Crystal record: CdHgZn3Te5 (Cc)

This crystal was derived from CdHgZn3Te5 (Cm; itself made from ZnTe by substitution) by rearranging the Cd and Hg atoms into a pattern of space group Cc.

Method
GPAW relaxed the cell in PBEsol, with GPAW's PBE PAW data sets, plane waves to 550 eV, Gaussian smearing of 0.02 eV. That geometry also served for the hybrid HSE06+D3(BJ) (VASP). A copy was also relaxed with the machine-learned potential PET-OMAD-S.

Computing times, on virtual CPUs of a shared server
Method | k-points | One run
PBEsol (GPAW) | 3×3×3 | 11 min on 8 CPUs
HSE06+D3(BJ) (VASP) | 2×2×2 | not given
PET-OMAD-S | n/a | under 1 s on 1 CPU
One run is the wall time to compute the 20-atom cell from scratch, at fixed geometry with those k-points, plus any analysis of its bands, orbitals and charges, which differs between methods.

Spin-orbit coupling is left out of the properties listed below, though the crystal holds Hg and Te.

Properties
Band gap (eV): PBEsol gives 0.64, HSE06+D3(BJ) gives 1.54
Formation energy (eV/atom): PBEsol gives −0.343, PET-OMAD-S gives −0.338
Volume per atom (Å³): PBEsol gives 30.16, PET-OMAD-S gives 30.40
Bulk modulus (GPa): PET-OMAD-S gives 45

In PBEsol the gap is direct in this ordered cell; the valence edge is mainly Te p; the conduction edge is mainly Te s and Zn s. Local-orbital PBE in the program CP2K disagrees on the formation energy, giving −0.516 eV/atom.

Stability
At 0 K, PET-OMAD-S finds no imaginary vibration in a supercell of 80 atoms.

Structure
The crystal is monoclinic, Cc (No. 9), with a = 7.638 Å, b = 21.981 Å, c = 7.638 Å, β = 109.8°. Its sites are Zn 4a (0.499, 0.2501, 0.251), 4a (0.500, 0.0493, 0.250), 4a (0.001, 0.0491, 0.750); Cd 4a (0.001, 0.1469, 0.249); Hg 4a (0.001, 0.3532, 0.249); Te 4a (0.132, 0.2495, 0.118), 4a (0.114, 0.6500, 0.138), 4a (0.112, 0.1498, 0.636), 4a (0.133, 0.4564, 0.117), 4a (0.133, 0.0441, 0.117).